Monoclinic Co3Ag2Ni from first principles

Co3Ag2Ni was built from Co3Ag2Al (C2/m; itself made from Ag by substitution) by replacing Al by Ni.

Structure relaxed by PBEsol in our DFT code. Also run on that structure: r2SCAN (VASP). Relaxed separately: the machine-learned potential PET-OMat-S and BEEF-vdW (VASP).

Computing times, on virtual CPUs of a shared AMD EPYC server
Method | k-points | One run
PBEsol (our DFT code) | 13×6×13 | 66 s on 2 CPUs
BEEF-vdW (VASP) | 13×6×13 | not given
r2SCAN (VASP) | 13×6×13 | not given
PET-OMat-S | n/a | under 1 s on 1 CPU
PBEsol+DMFT (w2dynamics) | 14×14×14 | not given
One run is the wall time to compute the 6-atom cell from scratch, at fixed geometry with those k-points, plus any analysis of its bands, orbitals and charges, which differs between methods. DMFT's k-points and times are for primitive cells, which can have fewer atoms, and one run covers its bands and all the iterations of its loop.

BEEF-vdW is a GGA with nonlocal correlation for dispersion forces, fitted with surface chemistry in mind. The density of states is a broadened average over interpolated bands, and can be 20% or more from the value at the Fermi level itself. Bulk Co3Ag2Ni was computed with parallel spins. At its relaxed geometry under PBEsol, the lower of two antiparallel starts ends within 15 meV per magnetic atom, so the true order is left open.

The crystal is monoclinic (C2/m). Its primitive cell in extended XYZ format, in Å:
6
Lattice="0 2.6212 0 -1.6232 0 7.1683 4.2046 -1.3106 -0.8278" pbc="T T T"
Ni 0 0 0
Co -0.812 0 3.584
Co 0.807 1.311 2.292
Co 1.774 0 4.048
Ag 2.509 0 0.716
Ag 0.073 1.311 5.625

Property | PBEsol | PET-OMat-S | r2SCAN | BEEF-vdW
Formation energy (eV/atom) | 0.325 | 0.315 | n/a | 0.327
Spin moment per atom (μB) | 0.89 | n/a | 1.01 | 0.93
Volume per atom (Å³) | 12.58 | 13.19 | n/a | 13.58
Bulk modulus (GPa) | 177 | 142 | n/a | n/a
Density of states at E_F (states/eV per atom) | 1.02 | n/a | 0.77 | 1.09
Shear modulus (GPa) | 69 | 55 | n/a | n/a
Debye temperature from elasticity (K) | 378 | 340 | n/a | n/a

It has no band gap in PBEsol, and the states at the Fermi level are mainly Co d and Ni d. The hybrid HSE12s in our DFT code has no result, as it relaxes the parent to another structure. The hybrid HSE06 in our DFT code has no result, as it relaxes the parent to another structure. Dynamical mean-field theory (PBEsol+DMFT in w2dynamics; U = 7.3 eV and J = 0.88 eV on Co d; U = 8.5 eV and J = 0.93 eV on Ni d) describes the paramagnet at 600 K. Such results depend on U and J. The paramagnet is a metal whose quasiparticles are damped, so its mass enhancement is rough. It has a mass enhancement of 3.2 and unscreened d moments of up to 1.1 μB.

At 0 K, PBEsol finds no imaginary vibration at the zone centre. In PBEsol it is unstable against its elements.